Computed properties of BaFe2ZrO6 (R3)

This crystal was derived from BaFe2HfO6 (R32; itself made from LaAlO3 by substitution) by replacing Hf by Zr.

PBEsol: plane-wave DFT (VASP), gave the structure
HSE06: hybrid DFT (VASP), at the PBEsol geometry
PET-OMat-S: machine-learned potential, relaxed for itself
r2SCAN: meta-GGA DFT (GPAW), at the PBEsol geometry

Computing times, on virtual CPUs of a shared server
Method | k-points | One run
PBEsol (VASP) | 6×6×6 | not given
r2SCAN (GPAW) | 6×6×6 | 14 min on 8 CPUs
HSE06 (VASP) | 3×3×3 | not given
PET-OMat-S | n/a | under 1 s on 1 CPU
One run is the wall time to compute the 10-atom cell from scratch, at fixed geometry with those k-points, plus any analysis of its bands, orbitals and charges, which differs between methods.

In PBEsol, the valence edge lies off the points of symmetry and was only roughly located, which at times puts the hole mass 10% or more off. Bulk BaFe2ZrO6 was computed with one antiparallel order, which can lower its symmetry. At its relaxed geometry under PBEsol, the parallel order ends about 370 meV per magnetic atom higher, and no other order was tried.

data_BaFe2ZrO6
_symmetry_space_group_name_H-M 'R3'
_symmetry_Int_Tables_number 146
_cell_length_a 5.431
_cell_length_b 5.431
_cell_length_c 14.203
_cell_angle_alpha 90
_cell_angle_beta 90
_cell_angle_gamma 120
loop_
_atom_site_label
_atom_site_fract_x
_atom_site_fract_y
_atom_site_fract_z
O1 0.3688 0.0065 0.0053
O2 0.3522 0.2033 0.1816
Fe1 0 0 0.2491
Fe2 0 0 0.7425
Ba1 0 0 0.4904
Zr1 0 0 0.957

Zr has 6 O at 2.10 to 2.14 Å; Fe has 6 O at 1.92 to 2.17 Å.

Property | Method and value
Band gap (eV) | PBEsol gives 0.80, HSE06 gives 3.39, r2SCAN gives 1.74
Formation energy (eV/atom) | PBEsol gives −2.241
Volume per atom (Å³) | PBEsol gives 12.09, PET-OMat-S gives 12.87
Bulk modulus (GPa) | PET-OMat-S gives 121
Harmonic-mean hole mass (m_e) | PBEsol gives 2.54

In PBEsol the gap is indirect; the valence edge is mainly Fe d and O p; the conduction edge is mainly Fe d. In GPAW, PBEsol gives a harmonic-mean hole mass of 2.78 m_e.

At 0 K, PET-OMat-S finds no imaginary vibration in a supercell of 80 atoms.